Relaxed structures: PbTiO3

In PbTiO3, every Ti atom was replaced by Zr, Sn or Hf. Each began in the structure of PbTiO3, and the atoms and the lattice relaxed within its symmetry.

PbSnO3 (Pm-3m), unstable to distortion according to a learned potential, relaxed in PBE (Quantum ESPRESSO):
{"group": "Pm-3m", "cell": {"a": 4.119}, "sites": [["O", "3c", 0, 0.5, 0.5], ["Pb", "1a", 0, 0, 0], ["Sn", "1b", 0.5, 0.5, 0.5]]}

PbZrO3 (Pm-3m), held on the lattice of PbTiO3, relaxed in PBE (Quantum ESPRESSO):
{"group": "Pm-3m", "cell": {"a": 3.964}, "sites": [["O", "3c", 0, 0.5, 0.5], ["Pb", "1a", 0, 0, 0], ["Zr", "1b", 0.5, 0.5, 0.5]]}
